Relaxed structures: GaAlSb2

Biaxial strain was applied to GaAlSb2 in the (001) plane. Positive strain is tensile. Indices refer to the conventional cell of the ordered crystal (Cm). The atoms and the rest of the lattice relaxed, so that the only stress is the imposed one.

GaAlSb2 (Cm), relaxed in AM05 (SIESTA):
{"group": "Cm", "cell": {"a": 6.193, "b": 5.54, "c": 6.197, "beta": 119.89}, "sites": [["Al", "2a", 0.4084, 0, 0.911], ["Ga", "2a", 0.3762, 0.5, 0.3734], ["Sb", "2a", 0.4742, 0, 0.4938], ["Sb", "2a", 0.4912, 0.5, 0.9718]]}

GaAlSb2 (Cm), -2% biaxial strain in the (001) plane, relaxed in PBE (VASP):
{"group": "Cm", "cell": {"a": 6.164, "b": 5.473, "c": 6.295, "beta": 118.54}, "sites": [["Al", "2a", 0.4975, 0, 0.897], ["Ga", "2a", 0.4979, 0, 0.3642], ["Sb", "2a", 0.0198, 0, 0.5037], ["Sb", "2a", 0.4847, 0.5, 0.9852]]}

GaAlSb2 (Cm), -2% biaxial strain in the (001) plane, relaxed in AM05 (SIESTA):
{"group": "Cm", "cell": {"a": 6.057, "b": 5.441, "c": 6.223, "beta": 118.61}, "sites": [["Al", "2a", 0.0029, 0.5, 0.0983], ["Ga", "2a", 0.0025, 0.5, 0.6277], ["Sb", "2a", 0.0129, 0, 0.0202], ["Sb", "2a", 0.4816, 0.5, 0.5039]]}

GaAlSb2 (Cm), -1% biaxial strain in the (001) plane, relaxed in PBE (VASP):
{"group": "Cm", "cell": {"a": 6.226, "b": 5.528, "c": 6.284, "beta": 119.19}, "sites": [["Al", "2a", 0.4996, 0, 0.9014], ["Ga", "2a", 0.498, 0, 0.3654], ["Sb", "2a", 0.0203, 0, 0.5018], ["Sb", "2a", 0.4821, 0.5, 0.9815]]}

GaAlSb2 (Cm), -1% biaxial strain in the (001) plane, relaxed in AM05 (SIESTA):
{"group": "Cm", "cell": {"a": 6.118, "b": 5.497, "c": 6.214, "beta": 119.42}, "sites": [["Al", "2a", 0.0002, 0.5, 0.9092], ["Ga", "2a", 0.4971, 0, 0.3737], ["Sb", "2a", 0.0198, 0, 0.4936], ["Sb", "2a", 0.4829, 0.5, 0.9736]]}

GaAlSb2 (Cm), +1% biaxial strain in the (001) plane, relaxed in PBE (VASP):
{"group": "Cm", "cell": {"a": 6.352, "b": 5.64, "c": 6.238, "beta": 120.15}, "sites": [["Al", "2a", 0.003, 0.5, 0.9091], ["Ga", "2a", 0.4989, 0, 0.3688], ["Sb", "2a", 0.022, 0, 0.4975], ["Sb", "2a", 0.4762, 0.5, 0.9746]]}

GaAlSb2 (Cm), +1% biaxial strain in the (001) plane, relaxed in AM05 (SIESTA):
{"group": "Cm", "cell": {"a": 6.245, "b": 5.608, "c": 5.975, "beta": 118.1}, "sites": [["Al", "2a", 0.052, 0.5, 0.0146], ["Ga", "2a", 0.0863, 0, 0.6218], ["Sb", "2a", 0.0387, 0, 0.092], ["Sb", "2a", 0.0731, 0.5, 0.5215]]}

GaAlSb2 (Cm), +2% biaxial strain in the (001) plane, relaxed in PBE (VASP) (doubtful):
{"group": "Cm", "cell": {"a": 6.415, "b": 5.696, "c": 6.215, "beta": 120.83}, "sites": [["Al", "2a", 0.0884, 0.5, 0.0819], ["Ga", "2a", 0.1265, 0, 0.6273], ["Sb", "2a", 0.0045, 0, 0.0335], ["Sb", "2a", 0.0307, 0.5, 0.5073]]}

GaAlSb2 (Cm), +2% biaxial strain in the (001) plane, relaxed in AM05 (SIESTA):
{"group": "Cm", "cell": {"a": 6.307, "b": 5.663, "c": 5.972, "beta": 118.86}, "sites": [["Al", "2a", 0.0554, 0.5, 0.0208], ["Ga", "2a", 0.0874, 0, 0.6189], ["Sb", "2a", 0.0372, 0, 0.0877], ["Sb", "2a", 0.07, 0.5, 0.5225]]}

GaAlSb2 (Cm), +2% biaxial strain in the (001) plane, other dimensions held, relaxed in PBE (VASP):
{"group": "Cm", "cell": {"a": 6.415, "b": 5.696, "c": 6.302, "beta": 120.23}, "sites": [["Al", "2a", 0.002, 0.5, 0.9094], ["Ga", "2a", 0.0004, 0.5, 0.3671], ["Sb", "2a", 0.0241, 0, 0.4978], ["Sb", "2a", 0.4734, 0.5, 0.9757]]}

GaAlSb2 (Cm), +2% biaxial strain in the (001) plane, other dimensions held, relaxed in AM05 (SIESTA):
{"group": "Cm", "cell": {"a": 6.304, "b": 5.663, "c": 6.205, "beta": 120.12}, "sites": [["Al", "2a", 0.4149, 0, 0.9205], ["Ga", "2a", 0.3787, 0.5, 0.3758], ["Sb", "2a", 0.467, 0, 0.4904], ["Sb", "2a", 0.4895, 0.5, 0.9633]]}
